Relaxed structures: WSiC2

In WSiC2, one W atom in 8 was replaced by Cr or Nb. All runs used one cell of 32 atoms, in which the atoms and the lattice relaxed.

Cr substituting for W in WSiC2 (P63mc), 1 in 8, spin-polarized, relaxed in PBE:
{"group": "P3m1", "cell": {"a": 6.218, "c": 11.159}, "sites": [["C", "1a", 0, 0, 0.744], ["C", "1b", "1/3", "2/3", 0.2376], ["C", "1c", "2/3", "1/3", 0.0124], ["C", "1c", "2/3", "1/3", 0.516], ["C", "3d", 0, 0.5, 0.7421], ["C", "3d", 0.1629, 0.3258, 0.012], ["C", "3d", 0.1681, 0.3362, 0.5167], ["C", "3d", 0.3328, 0.1664, 0.2398], ["Cr", "1a", 0, 0, 0.9333], ["Si", "1c", "2/3", "1/3", 0.1895], ["Si", "1c", "2/3", "1/3", 0.6901], ["Si", "3d", 0.165, 0.33, 0.6919], ["Si", "3d", 0.1661, 0.3323, 0.1866], ["W", "1b", "1/3", "2/3", 0.4297], ["W", "3d", 0.0055, 0.5028, 0.9316], ["W", "3d", 0.3316, 0.1658, 0.431]]}

Nb substituting for W in WSiC2 (P63mc), 1 in 8, relaxed in PBE:
{"group": "P3m1", "cell": {"a": 6.243, "c": 11.248}, "sites": [["C", "1a", 0, 0, 0.7379], ["C", "1b", "1/3", "2/3", 0.2411], ["C", "1c", "2/3", "1/3", 0.0184], ["C", "1c", "2/3", "1/3", 0.5154], ["C", "3d", 0.0006, 0.5003, 0.7401], ["C", "3d", 0.1662, 0.3323, 0.5149], ["C", "3d", 0.175, 0.3501, 0.0151], ["C", "3d", 0.3325, 0.1662, 0.2399], ["Nb", "1a", 0, 0, 0.93], ["Si", "1c", "2/3", "1/3", 0.1911], ["Si", "1c", "2/3", "1/3", 0.6901], ["Si", "3d", 0.167, 0.3339, 0.6896], ["Si", "3d", 0.1671, 0.3342, 0.1893], ["W", "1b", "1/3", "2/3", 0.431], ["W", "3d", 0.3338, 0.1669, 0.4304], ["W", "3d", 0.5029, 0.0058, 0.9317]]}
